Triclinic CdZnNbVO7 from first principles

This crystal was derived from CdZnV2O7 (C2; itself made from Cd2V2O7 by substitution) by replacing 50% of the V by Nb in an ordered pattern.

Structure relaxed by PBE in our DFT code. Also run on that structure: the hybrid PBE0 (our DFT code). Relaxed separately: the machine-learned potential PET-OMat-S.

Computing times, on virtual CPUs of a shared Intel Xeon (Granite Rapids) server
Method | k-points | One run
PBE (our DFT code) | 5×5×5 | 3.3 min on 1 CPU
r2SCAN (VASP) | 5×5×5 | not given
PBE0 (our DFT code) | 3×3×3 | 4.3 min on 2 CPUs
PET-OMat-S | n/a | under 1 s on 1 CPU
One run is the wall time to compute the 11-atom cell from scratch, at fixed geometry with those k-points, plus any analysis of its bands, orbitals and charges, which differs between methods.

The PBE0 k-mesh misses a band edge, which was reached by a step of 0.19 eV along the PBE bands.

Property | Method and value
Band gap (eV) | PBE gives 2.86, PBE0 gives 5.13
Formation energy (eV/atom) | PBE gives −2.077
Volume per atom (Å³) | PBE gives 14.57, PET-OMat-S gives 14.81
Bulk modulus (GPa) | PBE gives 77, PET-OMat-S gives 75
Harmonic-mean electron mass (m_e) | PBE gives 1.831
Harmonic-mean hole mass (m_e) | PBE gives 2.54

In PBE the gap is direct; the valence edge is mainly O p; the conduction edge is mainly V d and Nb d.

At 0 K, PBE finds no imaginary vibration at the zone centre.

data_CdZnNbVO7
_symmetry_space_group_name_H-M 'P1'
_symmetry_Int_Tables_number 1
_cell_length_a 5.363
_cell_length_b 5.429
_cell_length_c 5.906
_cell_angle_alpha 104.84
_cell_angle_beta 97.79
_cell_angle_gamma 100.78
loop_
_atom_site_label
_atom_site_fract_x
_atom_site_fract_y
_atom_site_fract_z
O1 0.2585 0.9583 0.6432
O2 0.705 0.4151 0.0867
O3 0.6993 0.0174 0.3821
O4 0.2924 0.6342 0.9339
O5 0.9562 0.985 0.9917
O6 0.8422 0.5405 0.578
O7 0.2563 0.4168 0.3791
Nb1 0.8994 0.2505 0.2586
V1 0.0919 0.7805 0.7877
Zn1 0.4945 0.6601 0.2611
Cd1 0.5043 0.3414 0.6981